Relaxed structures: TaNb2N3

In TaNb2N3, one Nb atom in 16 (site 1 of 2) was replaced by Zr or Bi. All runs used one cell of 48 atoms, in which the atoms and the lattice relaxed.

TaNb2N3 (P-3m1), relaxed in SG4 (VASP):
{"group": "P-3m1", "cell": {"a": 2.952, "c": 16.543}, "sites": [["N", "1a", 0, 0, 0], ["N", "1b", 0, 0, 0.5], ["N", "2c", 0, 0, 0.1668], ["N", "2c", 0, 0, 0.3338], ["Nb", "2d", "1/3", "2/3", 0.417], ["Nb", "2d", "1/3", "2/3", 0.749], ["Ta", "2d", "1/3", "2/3", 0.084]]}

TaNb2N3 (P-3m1), relaxed in r2SCAN+SOC (our DFT code):
{"group": "P-3m1", "cell": {"a": 2.962, "c": 16.788}, "sites": [["N", "1a", 0, 0, 0], ["N", "1b", 0, 0, 0.5], ["N", "2c", 0, 0, 0.166], ["N", "2c", 0, 0, 0.3334], ["Nb", "2d", "1/3", "2/3", 0.4168], ["Nb", "2d", "1/3", "2/3", 0.7495], ["Ta", "2d", "1/3", "2/3", 0.0837]]}

Zr substituting for Nb (site 1 of 2) in TaNb2N3 (P-3m1), 1 in 16, relaxed in r2SCAN (our DFT code):
{"group": "P3m1", "cell": {"a": 5.942, "c": 16.774}, "sites": [["N", "1b", "1/3", "2/3", 0.1657], ["N", "1b", "1/3", "2/3", 0.3337], ["N", "1b", "1/3", "2/3", 0.5], ["N", "1b", "1/3", "2/3", 0.6666], ["N", "1b", "1/3", "2/3", 0.834], ["N", "1b", "1/3", "2/3", 0.9999], ["N", "3d", 0.3325, 0.1663, 0.9996], ["N", "3d", 0.3327, 0.1664, 0.5003], ["N", "3d", 0.3334, 0.1667, 0.6667], ["N", "3d", 0.3334, 0.1667, 0.834], ["N", "3d", 0.3382, 0.1691, 0.3353], ["N", "3d", 0.3383, 0.1691, 0.1642], ["Nb", "1a", 0, 0, 0.5833], ["Nb", "1c", "2/3", "1/3", 0.4172], ["Nb", "1c", "2/3", "1/3", 0.7495], ["Nb", "3d", 0.0001, 0.5, 0.5832], ["Nb", "3d", 0.0015, 0.5008, 0.2505], ["Nb", "3d", 0.1667, 0.3334, 0.7495], ["Nb", "3d", 0.1667, 0.3335, 0.4168], ["Ta", "1a", 0, 0, 0.9162], ["Ta", "1c", "2/3", "1/3", 0.0831], ["Ta", "3d", 0.0002, 0.5001, 0.9163], ["Ta", "3d", 0.1668, 0.3336, 0.0837], ["Zr", "1a", 0, 0, 0.2504]]}

Zr substituting for Nb (site 1 of 2) in TaNb2N3 (P-3m1), 1 in 16, relaxed in PBEsol (our DFT code):
{"group": "P3m1", "cell": {"a": 5.923, "c": 16.561}, "sites": [["N", "1b", "1/3", "2/3", 0.1661], ["N", "1b", "1/3", "2/3", 0.3339], ["N", "1b", "1/3", "2/3", 0.5001], ["N", "1b", "1/3", "2/3", 0.6664], ["N", "1b", "1/3", "2/3", 0.8337], ["N", "1b", "1/3", "2/3", 0.9999], ["N", "3d", 0.3323, 0.1662, 0.9996], ["N", "3d", 0.3326, 0.1663, 0.5004], ["N", "3d", 0.3334, 0.1667, 0.6665], ["N", "3d", 0.3335, 0.1667, 0.8336], ["N", "3d", 0.3386, 0.1693, 0.3353], ["N", "3d", 0.3387, 0.1694, 0.1646], ["Nb", "1a", 0, 0, 0.5834], ["Nb", "1c", "2/3", "1/3", 0.4175], ["Nb", "1c", "2/3", "1/3", 0.7493], ["Nb", "3d", 0.0001, 0.5, 0.5832], ["Nb", "3d", 0.001, 0.5005, 0.2507], ["Nb", "3d", 0.1667, 0.3334, 0.7493], ["Nb", "3d", 0.1667, 0.3335, 0.4169], ["Ta", "1a", 0, 0, 0.916], ["Ta", "1c", "2/3", "1/3", 0.0831], ["Ta", "3d", 0.0001, 0.5001, 0.9161], ["Ta", "3d", 0.1667, 0.3335, 0.0839], ["Zr", "1a", 0, 0, 0.2506]]}

Zr substituting for Nb (site 1 of 2) in TaNb2N3 (P-3m1), 1 in 16, relaxed in SG4 (VASP):
{"group": "P3m1", "cell": {"a": 5.92, "c": 16.533}, "sites": [["N", "1b", "1/3", "2/3", 0.1665], ["N", "1b", "1/3", "2/3", 0.334], ["N", "1b", "1/3", "2/3", 0.5001], ["N", "1b", "1/3", "2/3", 0.6662], ["N", "1b", "1/3", "2/3", 0.8332], ["N", "1b", "1/3", "2/3", 0.9999], ["N", "3d", 0.3323, 0.1661, 0.9996], ["N", "3d", 0.3325, 0.1663, 0.5004], ["N", "3d", 0.3335, 0.1667, 0.6663], ["N", "3d", 0.3335, 0.1667, 0.8332], ["N", "3d", 0.3388, 0.1694, 0.3356], ["N", "3d", 0.339, 0.1695, 0.165], ["Nb", "1a", 0, 0, 0.5833], ["Nb", "1c", "2/3", "1/3", 0.4176], ["Nb", "1c", "2/3", "1/3", 0.749], ["Nb", "3d", 0.0001, 0.5, 0.5831], ["Nb", "3d", 0.001, 0.5005, 0.251], ["Nb", "3d", 0.1667, 0.3334, 0.749], ["Nb", "3d", 0.1667, 0.3335, 0.4169], ["Ta", "1a", 0, 0, 0.9158], ["Ta", "1c", "2/3", "1/3", 0.0832], ["Ta", "3d", 0.0001, 0.5001, 0.9159], ["Ta", "3d", 0.1668, 0.3335, 0.084], ["Zr", "1a", 0, 0, 0.2508]]}

Zr substituting for Nb (site 1 of 2) in TaNb2N3 (P-3m1), 1 in 16, relaxed in r2SCAN+SOC (our DFT code):
{"group": "P3m1", "cell": {"a": 5.941, "c": 16.771}, "sites": [["N", "1b", "1/3", "2/3", 0.1656], ["N", "1b", "1/3", "2/3", 0.3337], ["N", "1b", "1/3", "2/3", 0.5], ["N", "1b", "1/3", "2/3", 0.6667], ["N", "1b", "1/3", "2/3", 0.8341], ["N", "1b", "1/3", "2/3", 0.9999], ["N", "3d", 0.3325, 0.1663, 0.9996], ["N", "3d", 0.3327, 0.1664, 0.5003], ["N", "3d", 0.3334, 0.1667, 0.6667], ["N", "3d", 0.3334, 0.1667, 0.834], ["N", "3d", 0.3382, 0.1691, 0.3353], ["N", "3d", 0.3383, 0.1692, 0.1641], ["Nb", "1a", 0, 0, 0.5833], ["Nb", "1c", "2/3", "1/3", 0.4172], ["Nb", "1c", "2/3", "1/3", 0.7496], ["Nb", "3d", 0.0001, 0.5, 0.5832], ["Nb", "3d", 0.0016, 0.5008, 0.2505], ["Nb", "3d", 0.1667, 0.3334, 0.7496], ["Nb", "3d", 0.1667, 0.3335, 0.4168], ["Ta", "1a", 0, 0, 0.9162], ["Ta", "1c", "2/3", "1/3", 0.0831], ["Ta", "3d", 0.0001, 0.5001, 0.9163], ["Ta", "3d", 0.1667, 0.3335, 0.0837], ["Zr", "1a", 0, 0, 0.2503]]}

Zr substituting for Nb (site 1 of 2) in TaNb2N3 (P-3m1), 1 in 16, relaxed in HSE06 (our DFT code):
{"group": "P3m1", "cell": {"a": 5.913, "c": 16.667}, "sites": [["N", "1b", "1/3", "2/3", 0], ["N", "1b", "1/3", "2/3", 0.1665], ["N", "1b", "1/3", "2/3", 0.3339], ["N", "1b", "1/3", "2/3", 0.4999], ["N", "1b", "1/3", "2/3", 0.6664], ["N", "1b", "1/3", "2/3", 0.8333], ["N", "3d", 0.3324, 0.1662, 0.9997], ["N", "3d", 0.3326, 0.1663, 0.5003], ["N", "3d", 0.3333, 0.1667, 0.6664], ["N", "3d", 0.3334, 0.1667, 0.8333], ["N", "3d", 0.3381, 0.169, 0.3356], ["N", "3d", 0.3382, 0.1691, 0.1648], ["Nb", "1a", 0, 0, 0.5831], ["Nb", "1c", "2/3", "1/3", 0.4172], ["Nb", "1c", "2/3", "1/3", 0.7492], ["Nb", "3d", 0.0001, 0.5001, 0.583], ["Nb", "3d", 0.0018, 0.5009, 0.2508], ["Nb", "3d", 0.1667, 0.3334, 0.7493], ["Nb", "3d", 0.1668, 0.3336, 0.4168], ["Ta", "1a", 0, 0, 0.9161], ["Ta", "1c", "2/3", "1/3", 0.0834], ["Ta", "3d", 0.0002, 0.5001, 0.9162], ["Ta", "3d", 0.1668, 0.3337, 0.084], ["Zr", "1a", 0, 0, 0.2506]]}

Bi substituting for Nb (site 1 of 2) in TaNb2N3 (P-3m1), 1 in 16, relaxed in r2SCAN (our DFT code):
{"group": "P3m1", "cell": {"a": 5.961, "c": 16.897}, "sites": [["Bi", "1a", 0, 0, 0.2512], ["N", "1b", "1/3", "2/3", 0.1656], ["N", "1b", "1/3", "2/3", 0.3332], ["N", "1b", "1/3", "2/3", 0.5016], ["N", "1b", "1/3", "2/3", 0.6674], ["N", "1b", "1/3", "2/3", 0.8333], ["N", "1b", "1/3", "2/3", 0.9982], ["N", "3d", 0.3292, 0.1646, 0.9968], ["N", "3d", 0.33, 0.165, 0.5031], ["N", "3d", 0.3335, 0.1668, 0.6676], ["N", "3d", 0.3336, 0.1668, 0.8331], ["N", "3d", 0.357, 0.1785, 0.1583], ["N", "3d", 0.3582, 0.1791, 0.3412], ["Nb", "1a", 0, 0, 0.5851], ["Nb", "1c", "2/3", "1/3", 0.4231], ["Nb", "1c", "2/3", "1/3", 0.7496], ["Nb", "3d", 0.0002, 0.5001, 0.5848], ["Nb", "3d", 0.1667, 0.3334, 0.7496], ["Nb", "3d", 0.1677, 0.3354, 0.419], ["Nb", "3d", 0.5008, 0.0016, 0.2503], ["Ta", "1a", 0, 0, 0.9145], ["Ta", "1c", "2/3", "1/3", 0.0773], ["Ta", "3d", 0.0003, 0.5002, 0.9148], ["Ta", "3d", 0.1676, 0.3352, 0.0815]]}

Bi substituting for Nb (site 1 of 2) in TaNb2N3 (P-3m1), 1 in 16, relaxed in PBEsol (our DFT code):
{"group": "P3m1", "cell": {"a": 5.943, "c": 16.687}, "sites": [["Bi", "1a", 0, 0, 0.2514], ["N", "1b", "1/3", "2/3", 0.1657], ["N", "1b", "1/3", "2/3", 0.3337], ["N", "1b", "1/3", "2/3", 0.5016], ["N", "1b", "1/3", "2/3", 0.6673], ["N", "1b", "1/3", "2/3", 0.8329], ["N", "1b", "1/3", "2/3", 0.9982], ["N", "3d", 0.3282, 0.1641, 0.9967], ["N", "3d", 0.3291, 0.1645, 0.5032], ["N", "3d", 0.3336, 0.1668, 0.6674], ["N", "3d", 0.3338, 0.1669, 0.8327], ["N", "3d", 0.3584, 0.1792, 0.1584], ["N", "3d", 0.3596, 0.1798, 0.3415], ["Nb", "1a", 0, 0, 0.5854], ["Nb", "1c", "2/3", "1/3", 0.424], ["Nb", "1c", "2/3", "1/3", 0.7493], ["Nb", "3d", 0.0003, 0.5001, 0.5848], ["Nb", "3d", 0.1667, 0.3334, 0.7493], ["Nb", "3d", 0.1677, 0.3353, 0.4191], ["Nb", "3d", 0.5007, 0.0014, 0.2505], ["Ta", "1a", 0, 0, 0.9139], ["Ta", "1c", "2/3", "1/3", 0.0765], ["Ta", "3d", 0.0004, 0.5002, 0.9146], ["Ta", "3d", 0.1675, 0.335, 0.0816]]}

Bi substituting for Nb (site 1 of 2) in TaNb2N3 (P-3m1), 1 in 16, relaxed in SG4 (VASP):
{"group": "P3m1", "cell": {"a": 5.94, "c": 16.658}, "sites": [["Bi", "1a", 0, 0, 0.2516], ["N", "1b", "1/3", "2/3", 0.1662], ["N", "1b", "1/3", "2/3", 0.3339], ["N", "1b", "1/3", "2/3", 0.5016], ["N", "1b", "1/3", "2/3", 0.6671], ["N", "1b", "1/3", "2/3", 0.8325], ["N", "1b", "1/3", "2/3", 0.9982], ["N", "3d", 0.328, 0.164, 0.9967], ["N", "3d", 0.3289, 0.1645, 0.5032], ["N", "3d", 0.3336, 0.1668, 0.6672], ["N", "3d", 0.3339, 0.1669, 0.8323], ["N", "3d", 0.3588, 0.1794, 0.1589], ["N", "3d", 0.36, 0.18, 0.3417], ["Nb", "1a", 0, 0, 0.5853], ["Nb", "1c", "2/3", "1/3", 0.4242], ["Nb", "1c", "2/3", "1/3", 0.7491], ["Nb", "3d", 0.0003, 0.5002, 0.5847], ["Nb", "3d", 0.1667, 0.3334, 0.7491], ["Nb", "3d", 0.1677, 0.3353, 0.4191], ["Nb", "3d", 0.5007, 0.0015, 0.2508], ["Ta", "1a", 0, 0, 0.9138], ["Ta", "1c", "2/3", "1/3", 0.0766], ["Ta", "3d", 0.0004, 0.5002, 0.9144], ["Ta", "3d", 0.1675, 0.335, 0.0819]]}

Bi substituting for Nb (site 1 of 2) in TaNb2N3 (P-3m1), 1 in 16, relaxed in r2SCAN+SOC (our DFT code):
{"group": "P3m1", "cell": {"a": 5.96, "c": 16.902}, "sites": [["Bi", "1a", 0, 0, 0.2512], ["N", "1b", "1/3", "2/3", 0.1656], ["N", "1b", "1/3", "2/3", 0.3331], ["N", "1b", "1/3", "2/3", 0.5017], ["N", "1b", "1/3", "2/3", 0.6675], ["N", "1b", "1/3", "2/3", 0.8333], ["N", "1b", "1/3", "2/3", 0.9981], ["N", "3d", 0.3291, 0.1646, 0.9967], ["N", "3d", 0.3299, 0.1649, 0.5032], ["N", "3d", 0.3335, 0.1668, 0.6676], ["N", "3d", 0.3337, 0.1668, 0.8332], ["N", "3d", 0.3579, 0.1789, 0.1579], ["N", "3d", 0.3591, 0.1795, 0.3414], ["Nb", "1a", 0, 0, 0.5852], ["Nb", "1c", "2/3", "1/3", 0.4234], ["Nb", "1c", "2/3", "1/3", 0.7496], ["Nb", "3d", 0.0003, 0.5001, 0.5849], ["Nb", "3d", 0.1667, 0.3334, 0.7496], ["Nb", "3d", 0.1677, 0.3354, 0.419], ["Nb", "3d", 0.501, 0.002, 0.2502], ["Ta", "1a", 0, 0, 0.9144], ["Ta", "1c", "2/3", "1/3", 0.0769], ["Ta", "3d", 0.0003, 0.5002, 0.9148], ["Ta", "3d", 0.1676, 0.3351, 0.0815]]}

Bi substituting for Nb (site 1 of 2) in TaNb2N3 (P-3m1), 1 in 16, relaxed in HSE06 (our DFT code):
{"group": "P3m1", "cell": {"a": 5.931, "c": 16.79}, "sites": [["Bi", "1a", 0, 0, 0.2514], ["N", "1b", "1/3", "2/3", 0.1667], ["N", "1b", "1/3", "2/3", 0.3332], ["N", "1b", "1/3", "2/3", 0.5011], ["N", "1b", "1/3", "2/3", 0.667], ["N", "1b", "1/3", "2/3", 0.8327], ["N", "1b", "1/3", "2/3", 0.9987], ["N", "3d", 0.329, 0.1645, 0.9973], ["N", "3d", 0.3298, 0.1649, 0.5027], ["N", "3d", 0.3335, 0.1667, 0.6672], ["N", "3d", 0.3336, 0.1668, 0.8325], ["N", "3d", 0.3585, 0.1793, 0.1596], ["N", "3d", 0.3596, 0.1798, 0.3409], ["Nb", "1a", 0, 0, 0.5847], ["Nb", "1c", "2/3", "1/3", 0.423], ["Nb", "1c", "2/3", "1/3", 0.7493], ["Nb", "3d", 0.0003, 0.5001, 0.5845], ["Nb", "3d", 0.1667, 0.3334, 0.7492], ["Nb", "3d", 0.1679, 0.3358, 0.4187], ["Nb", "3d", 0.501, 0.0021, 0.2506], ["Ta", "1a", 0, 0, 0.9145], ["Ta", "1c", "2/3", "1/3", 0.0777], ["Ta", "3d", 0.0003, 0.5002, 0.9148], ["Ta", "3d", 0.1678, 0.3356, 0.0822]]}
